Crystal record: GaAl3P2N6 (P3m1)

This crystal was built from GaAl3B2N6 (P3m1; itself made from AlN by substitution) by replacing B by P.

Structure relaxed by PBE in the program VASP. Relaxed separately: the machine-learned potential PET-MAD-S 1.6.

Computing times, on virtual CPUs of a shared server
Method | k-points | One run
PBE (VASP) | 11×11×2 | 97 s on 1 CPU
PET-MAD-S 1.6 | n/a | under 1 s on 1 CPU
One run is the wall time to compute the 12-atom cell from scratch, at fixed geometry with those k-points, plus any analysis of its bands, orbitals and charges, which differs between methods.

A machine-learned potential finds that this structure, once disturbed, distorts and gains at least 307 meV per atom. The density of states is a broadened average over interpolated bands, and can be 20% or more from the value at the Fermi level itself. The formation energy's elemental references include orthorhombic P.

The crystal is trigonal, P3m1 (No. 156), with a = 3.296 Å, c = 14.404 Å. Its sites are P 1c (2/3, 1/3, 0.1667), 1c (2/3, 1/3, 0.4880); N 1c (2/3, 1/3, 0.2891), 1b (1/3, 2/3, 0.1463), 1c (2/3, 1/3, 0.6081), 1b (1/3, 2/3, 0.4636), 1c (2/3, 1/3, 0.9694), 1b (1/3, 2/3, 0.7983); Al 1b (1/3, 2/3, 0.3288), 1c (2/3, 1/3, 0.8361), 1b (1/3, 2/3, 0.0069); Ga 1b (1/3, 2/3, 0.6587).

At 0 K, PET-MAD-S 1.6 finds it unstable, with imaginary vibration at the zone centre (down to 419i cm⁻¹).

Property | Method and value
Formation energy (eV/atom) | PBE gives −0.359, PET-MAD-S 1.6 gives −0.527
Volume per atom (Å³) | PBE gives 11.29, PET-MAD-S 1.6 gives 10.83
Density of states within 0.4 eV of E_F (states/eV per atom) | PBE gives 0.14

It has no band gap in PBE, and the states at the Fermi level are mainly N p, N s and Ga s.